Relaxed structures: HfTi3Ga4Sb4

In HfTi3Ga4Sb4, every Ti atom was replaced by Sc, Zr or Ta. Each began in the structure of HfTi3Ga4Sb4, and the atoms and the lattice relaxed within its symmetry.

HfTi3Ga4Sb4 (I4mm), relaxed in r2SCAN+rVV10 (our DFT code):
{"group": "I4mm", "cell": {"a": 5.328, "c": 16.519}, "sites": [["Ga", "8c", 0.248, 0.248, 0.2475], ["Hf", "2a", 0, 0, 0.8791], ["Sb", "2a", 0, 0, 0.0724], ["Sb", "2a", 0, 0, 0.5682], ["Sb", "4b", 0, 0.5, 0.4386], ["Ti", "2a", 0, 0, 0.3785], ["Ti", "4b", 0, 0.5, 0.1173]]}

HfTi3Ga4Sb4 (I4mm), relaxed in HSE06 (our DFT code):
{"group": "I4mm", "cell": {"a": 5.32, "c": 16.668}, "sites": [["Ga", "8c", 0.2479, 0.2479, 0.2472], ["Hf", "2a", 0, 0, 0.8786], ["Sb", "2a", 0, 0, 0.074], ["Sb", "2a", 0, 0, 0.57], ["Sb", "4b", 0, 0.5, 0.4407], ["Ti", "2a", 0, 0, 0.3768], ["Ti", "4b", 0, 0.5, 0.1153]]}

HfTi3Ga4Sb4 (I4mm), relaxed in HISS (our DFT code):
{"group": "I4mm", "cell": {"a": 5.316, "c": 16.64}, "sites": [["Ga", "8c", 0.2478, 0.2478, 0.2474], ["Hf", "2a", 0, 0, 0.8781], ["Sb", "2a", 0, 0, 0.0777], ["Sb", "2a", 0, 0, 0.5755], ["Sb", "4b", 0, 0.5, 0.4388], ["Ti", "2a", 0, 0, 0.375], ["Ti", "4b", 0, 0.5, 0.1132]]}

HfSc3Ga4Sb4 (I4mm), relaxed in PBEsol (our DFT code):
{"group": "I4mm", "cell": {"a": 5.651, "c": 15.901}, "sites": [["Ga", "8c", 0.2492, 0.2492, 0.2506], ["Hf", "2a", 0, 0, 0.8892], ["Sb", "2a", 0, 0, 0.0782], ["Sb", "2a", 0, 0, 0.5857], ["Sb", "4b", 0, 0.5, 0.4187], ["Sc", "2a", 0, 0, 0.3979], ["Sc", "4b", 0, 0.5, 0.1046]]}

HfSc3Ga4Sb4 (I4mm), relaxed in r2SCAN+rVV10 (our DFT code):
{"group": "I4mm", "cell": {"a": 5.681, "c": 16.072}, "sites": [["Ga", "8c", 0.2489, 0.2489, 0.251], ["Hf", "2a", 0, 0, 0.8892], ["Sb", "2a", 0, 0, 0.078], ["Sb", "2a", 0, 0, 0.5863], ["Sb", "4b", 0, 0.5, 0.4181], ["Sc", "2a", 0, 0, 0.3985], ["Sc", "4b", 0, 0.5, 0.1039]]}

HfSc3Ga4Sb4 (I4mm), relaxed in OFR2 (VASP):
{"group": "I4mm", "cell": {"a": 5.656, "c": 16.034}, "sites": [["Ga", "8c", 0.2489, 0.2489, 0.2511], ["Hf", "2a", 0, 0, 0.888], ["Sb", "2a", 0, 0, 0.0768], ["Sb", "2a", 0, 0, 0.5857], ["Sb", "4b", 0, 0.5, 0.4189], ["Sc", "2a", 0, 0, 0.3983], ["Sc", "4b", 0, 0.5, 0.1045]]}

HfSc3Ga4Sb4 (I4mm), relaxed in HSE06 (our DFT code):
{"group": "I4mm", "cell": {"a": 5.711, "c": 16.171}, "sites": [["Ga", "8c", 0.2488, 0.2488, 0.2512], ["Hf", "2a", 0, 0, 0.8915], ["Sb", "2a", 0, 0, 0.0791], ["Sb", "2a", 0, 0, 0.5877], ["Sb", "4b", 0, 0.5, 0.4167], ["Sc", "2a", 0, 0, 0.4016], ["Sc", "4b", 0, 0.5, 0.101]]}

HfSc3Ga4Sb4 (I4mm), relaxed in HISS (our DFT code):
{"group": "I4mm", "cell": {"a": 5.699, "c": 16.185}, "sites": [["Ga", "8c", 0.2487, 0.2487, 0.2515], ["Hf", "2a", 0, 0, 0.8914], ["Sb", "2a", 0, 0, 0.0789], ["Sb", "2a", 0, 0, 0.5883], ["Sb", "4b", 0, 0.5, 0.4162], ["Sc", "2a", 0, 0, 0.4021], ["Sc", "4b", 0, 0.5, 0.1005]]}

HfZr3Ga4Sb4 (I4mm), relaxed in PBEsol (our DFT code):
{"group": "I4mm", "cell": {"a": 5.503, "c": 16.626}, "sites": [["Ga", "8c", 0.25, 0.25, 0.7502], ["Hf", "2a", 0, 0, 0.8825], ["Sb", "2a", 0, 0, 0.0665], ["Sb", "2a", 0, 0, 0.5688], ["Sb", "4b", 0, 0.5, 0.4315], ["Zr", "2a", 0, 0, 0.3834], ["Zr", "4b", 0, 0.5, 0.1175]]}

HfZr3Ga4Sb4 (I4mm), relaxed in r2SCAN+rVV10 (our DFT code):
{"group": "I4mm", "cell": {"a": 5.544, "c": 16.746}, "sites": [["Ga", "8c", 0.2499, 0.2499, 0.7504], ["Hf", "2a", 0, 0, 0.8833], ["Sb", "2a", 0, 0, 0.0677], ["Sb", "2a", 0, 0, 0.5706], ["Sb", "4b", 0, 0.5, 0.4292], ["Zr", "2a", 0, 0, 0.3842], ["Zr", "4b", 0, 0.5, 0.1172]]}

HfZr3Ga4Sb4 (I4mm), relaxed in OFR2 (VASP):
{"group": "I4mm", "cell": {"a": 5.514, "c": 16.721}, "sites": [["Ga", "8c", 0.2499, 0.2499, 0.7503], ["Hf", "2a", 0, 0, 0.8827], ["Sb", "2a", 0, 0, 0.0667], ["Sb", "2a", 0, 0, 0.5694], ["Sb", "4b", 0, 0.5, 0.4306], ["Zr", "2a", 0, 0, 0.3836], ["Zr", "4b", 0, 0.5, 0.1176]]}

HfZr3Ga4Sb4 (I4mm), relaxed in HSE06 (our DFT code):
{"group": "I4mm", "cell": {"a": 5.554, "c": 16.772}, "sites": [["Ga", "8c", 0.2493, 0.2493, 0.2501], ["Hf", "2a", 0, 0, 0.8842], ["Sb", "2a", 0, 0, 0.0683], ["Sb", "2a", 0, 0, 0.5719], ["Sb", "4b", 0, 0.5, 0.4287], ["Zr", "2a", 0, 0, 0.3855], ["Zr", "4b", 0, 0.5, 0.1162]]}

HfZr3Ga4Sb4 (I4mm), relaxed in HISS (our DFT code):
{"group": "I4mm", "cell": {"a": 5.537, "c": 16.785}, "sites": [["Ga", "8c", 0.2491, 0.2491, 0.2502], ["Hf", "2a", 0, 0, 0.8842], ["Sb", "2a", 0, 0, 0.0677], ["Sb", "2a", 0, 0, 0.5723], ["Sb", "4b", 0, 0.5, 0.4281], ["Zr", "2a", 0, 0, 0.3858], ["Zr", "4b", 0, 0.5, 0.1165]]}

HfTa3Ga4Sb4 (I4mm), relaxed in PBEsol (our DFT code) (doubtful: two programs disagree under PBEsol):
{"group": "I4mm", "cell": {"a": 5.244, "c": 16.704}, "sites": [["Ga", "8c", 0.2476, 0.2476, 0.2484], ["Hf", "2a", 0, 0, 0.8775], ["Sb", "2a", 0, 0, 0.0608], ["Sb", "2a", 0, 0, 0.5584], ["Sb", "4b", 0, 0.5, 0.4432], ["Ta", "2a", 0, 0, 0.3769], ["Ta", "4b", 0, 0.5, 0.1232]]}

HfTa3Ga4Sb4 (I4mm), relaxed in r2SCAN+rVV10 (our DFT code):
{"group": "I4mm", "cell": {"a": 5.256, "c": 16.803}, "sites": [["Ga", "8c", 0.2476, 0.2476, 0.2483], ["Hf", "2a", 0, 0, 0.8775], ["Sb", "2a", 0, 0, 0.0608], ["Sb", "2a", 0, 0, 0.5585], ["Sb", "4b", 0, 0.5, 0.4433], ["Ta", "2a", 0, 0, 0.3767], ["Ta", "4b", 0, 0.5, 0.1234]]}

HfTa3Ga4Sb4 (I4mm), relaxed in OFR2 (VASP):
{"group": "I4mm", "cell": {"a": 5.253, "c": 16.719}, "sites": [["Ga", "8c", 0.2473, 0.2473, 0.2484], ["Hf", "2a", 0, 0, 0.8775], ["Sb", "2a", 0, 0, 0.0614], ["Sb", "2a", 0, 0, 0.5588], ["Sb", "4b", 0, 0.5, 0.4425], ["Ta", "2a", 0, 0, 0.3766], ["Ta", "4b", 0, 0.5, 0.1235]]}

HfTa3Ga4Sb4 (I4mm), relaxed in HSE06 (our DFT code):
{"group": "I4mm", "cell": {"a": 5.267, "c": 16.847}, "sites": [["Ga", "8c", 0.2474, 0.2474, 0.2481], ["Hf", "2a", 0, 0, 0.8783], ["Sb", "2a", 0, 0, 0.0612], ["Sb", "2a", 0, 0, 0.5582], ["Sb", "4b", 0, 0.5, 0.4434], ["Ta", "2a", 0, 0, 0.3774], ["Ta", "4b", 0, 0.5, 0.1229]]}

HfTa3Ga4Sb4 (I4mm), relaxed in HISS (our DFT code):
{"group": "I4mm", "cell": {"a": 5.241, "c": 16.818}, "sites": [["Ga", "8c", 0.2474, 0.2474, 0.248], ["Hf", "2a", 0, 0, 0.8783], ["Sb", "2a", 0, 0, 0.061], ["Sb", "2a", 0, 0, 0.5581], ["Sb", "4b", 0, 0.5, 0.4437], ["Ta", "2a", 0, 0, 0.3773], ["Ta", "4b", 0, 0.5, 0.123]]}

HfSc3Ga4Sb4 (I4mm), held on the lattice of HfTi3Ga4Sb4, relaxed in r2SCAN (our DFT code):
{"group": "I4mm", "cell": {"a": 5.356, "c": 16.55}, "sites": [["Ga", "8c", 0.2488, 0.2488, 0.2505], ["Hf", "2a", 0, 0, 0.8818], ["Sb", "2a", 0, 0, 0.0691], ["Sb", "2a", 0, 0, 0.5773], ["Sb", "4b", 0, 0.5, 0.4278], ["Sc", "2a", 0, 0, 0.3896], ["Sc", "4b", 0, 0.5, 0.1122]]}

HfSc3Ga4Sb4 (I4mm), held on the lattice of HfTi3Ga4Sb4, relaxed in PBEsol (our DFT code):
{"group": "I4mm", "cell": {"a": 5.313, "c": 16.325}, "sites": [["Ga", "8c", 0.2491, 0.2491, 0.2504], ["Hf", "2a", 0, 0, 0.8822], ["Sb", "2a", 0, 0, 0.0688], ["Sb", "2a", 0, 0, 0.5741], ["Sb", "4b", 0, 0.5, 0.4294], ["Sc", "2a", 0, 0, 0.3881], ["Sc", "4b", 0, 0.5, 0.1133]]}

HfSc3Ga4Sb4 (I4mm), held on the lattice of HfTi3Ga4Sb4, relaxed in r2SCAN+rVV10 (our DFT code):
{"group": "I4mm", "cell": {"a": 5.328, "c": 16.514}, "sites": [["Ga", "8c", 0.2489, 0.2489, 0.2506], ["Hf", "2a", 0, 0, 0.8818], ["Sb", "2a", 0, 0, 0.0686], ["Sb", "2a", 0, 0, 0.5754], ["Sb", "4b", 0, 0.5, 0.4286], ["Sc", "2a", 0, 0, 0.3887], ["Sc", "4b", 0, 0.5, 0.1129]]}

HfSc3Ga4Sb4 (I4mm), held on the lattice of HfTi3Ga4Sb4, relaxed in OFR2 (VASP):
{"group": "I4mm", "cell": {"a": 5.309, "c": 16.461}, "sites": [["Ga", "8c", 0.2489, 0.2489, 0.2507], ["Hf", "2a", 0, 0, 0.8815], ["Sb", "2a", 0, 0, 0.0676], ["Sb", "2a", 0, 0, 0.574], ["Sb", "4b", 0, 0.5, 0.4294], ["Sc", "2a", 0, 0, 0.388], ["Sc", "4b", 0, 0.5, 0.1136]]}

HfSc3Ga4Sb4 (I4mm), held on the lattice of HfTi3Ga4Sb4, relaxed in HSE06 (our DFT code):
{"group": "I4mm", "cell": {"a": 5.32, "c": 16.666}, "sites": [["Ga", "8c", 0.2485, 0.2485, 0.2504], ["Hf", "2a", 0, 0, 0.8812], ["Sb", "2a", 0, 0, 0.0681], ["Sb", "2a", 0, 0, 0.5783], ["Sb", "4b", 0, 0.5, 0.4287], ["Sc", "2a", 0, 0, 0.3908], ["Sc", "4b", 0, 0.5, 0.1113]]}

HfSc3Ga4Sb4 (I4mm), held on the lattice of HfTi3Ga4Sb4, relaxed in HISS (our DFT code):
{"group": "I4mm", "cell": {"a": 5.317, "c": 16.637}, "sites": [["Ga", "8c", 0.2481, 0.2481, 0.2503], ["Hf", "2a", 0, 0, 0.8806], ["Sb", "2a", 0, 0, 0.0693], ["Sb", "2a", 0, 0, 0.5824], ["Sb", "4b", 0, 0.5, 0.427], ["Sc", "2a", 0, 0, 0.3925], ["Sc", "4b", 0, 0.5, 0.11]]}
